Computed properties of GeSn5C2 (Pmm2)

This crystal was built from GeSi5C2 (Pmm2; itself made from Si by substitution) by replacing Si by Sn.

How was it computed?
The DFT code relaxed the cell in r2SCAN, with the DFT code's soft PAW datasets, plane waves to 500 eV, Gaussian smearing of 0.1 eV. A copy was also relaxed with PBEsol.

Computing times, on virtual CPUs of a shared AMD EPYC server
Method | k-points | One run
r2SCAN | 9×9×3 | 1.7 min on 1 CPU
PBEsol | 9×9×3 | 64 s on 1 CPU
HSE06 | 7×7×3 | 68 s on 4 CPUs
One run is the wall time to compute the 8-atom cell from scratch, at fixed geometry with those k-points, plus any analysis of its bands, orbitals and charges, which differs between methods.

The cell's proportions changed by 52% as it relaxed. A machine-learned potential finds that this structure, once disturbed, distorts and gains at least 63 meV per atom. The formation energy's elemental references include diamond-cubic C. The density of states is a broadened average over interpolated bands, and can be 20% or more from the value at the Fermi level itself.

Where are the atoms?
data_GeSn5C2
_symmetry_space_group_name_H-M 'Pmm2'
_symmetry_Int_Tables_number 25
_cell_length_a 3.463
_cell_length_b 3.519
_cell_length_c 15.254
_cell_angle_alpha 90
_cell_angle_beta 90
_cell_angle_gamma 90
loop_
_atom_site_label
_atom_site_fract_x
_atom_site_fract_y
_atom_site_fract_z
C1 0 0 0.7992
C2 0.5 0.5 0.9682
Sn1 0.5 0 0.7122
Sn2 0 0.5 0.3394
Sn3 0.5 0.5 0.5561
Sn4 0.5 0 0.0518
Sn5 0 0.5 0.8821
Ge1 0 0 0.1909

What does the calculation predict?
Formation energy (eV/atom): r2SCAN gives 0.610, PBEsol gives 0.561
Volume per atom (Å³): r2SCAN gives 23.23, PBEsol gives 22.38
Density of states at E_F (states/eV per atom): r2SCAN gives 0.22, PBEsol gives 0.24
Highest phonon at Γ (cm⁻¹): r2SCAN gives 648, PBEsol gives 643

It has no band gap in r2SCAN, and the states at the Fermi level are mainly Sn p. It has none in HSE06 either.

What is known of its stability?
At 0 K, r2SCAN finds no imaginary vibration at the zone centre, though PBEsol finds a vibration that is very soft or unstable. In r2SCAN it is unstable against its elements.